BaCdPt (P4/nmm)

BaCdPt was built from BaCaPt (P4/nmm) by replacing Ca by Cd.

PBEsol: plane-wave DFT (VASP), gave the structure
HSE06: hybrid DFT (VASP), at the PBEsol geometry
PET-MAD-S 1.6: machine-learned potential, relaxed for itself
r2SCAN: meta-GGA DFT (VASP), relaxed for itself

Computing times, on virtual CPUs of a shared Intel Xeon server
Method | k-points | One run
PBEsol (VASP) | 7×7×4 | 2.5 min on 1 CPU
r2SCAN (VASP) | 7×7×4 | 6.5 min on 1 CPU
HSE06 (VASP) | 8×8×4 | 10 min on 16 CPUs
PET-MAD-S 1.6 | n/a | under 1 s on 1 CPU
One run is the wall time to compute the 6-atom cell from scratch, at fixed geometry with those k-points, plus any analysis of its bands, orbitals and charges, which differs between methods. HSE06 (VASP) takes its exact exchange from every second k-point along each axis.

HSE06 tends to make a metal's bands too wide and its moments too large, so a GGA is often nearer to measurement. The density of states is a broadened average over interpolated bands, and can be 20% or more from the value at the Fermi level itself.

Formation energy (eV/atom): PBEsol gives −0.548, PET-MAD-S 1.6 gives −0.674, r2SCAN gives −0.663
Volume per atom (Å³): PBEsol gives 26.10, PET-MAD-S 1.6 gives 27.37, r2SCAN gives 27.35
Bulk modulus (GPa): PBEsol gives 50, PET-MAD-S 1.6 gives 43, r2SCAN gives 47
Density of states at E_F (states/eV per atom): PBEsol gives 0.30, HSE06 gives 0.21, r2SCAN gives 0.28
Shear modulus (GPa): PBEsol gives 19, PET-MAD-S 1.6 gives 17, r2SCAN gives 18
Debye temperature from elasticity (K): PBEsol gives 159, PET-MAD-S 1.6 gives 152, r2SCAN gives 158
Highest phonon at Γ (cm⁻¹): PBEsol gives 131, PET-MAD-S 1.6 gives 134, r2SCAN gives 126

It has no band gap in PBEsol. It has none in HSE06 either.

At 0 K, PBEsol finds no imaginary vibration at the zone centre.

{"space_group": "P4/nmm (No. 129, origin choice 1)", "abc_angstrom": [4.437, 4.437, 7.956], "angles": [90, 90, 90], "sites": [["Cd", "2a", 0, 0, 0], ["Ba", "2c", 0.5, 0, 0.3442], ["Pt", "2c", 0, 0.5, 0.2239]]}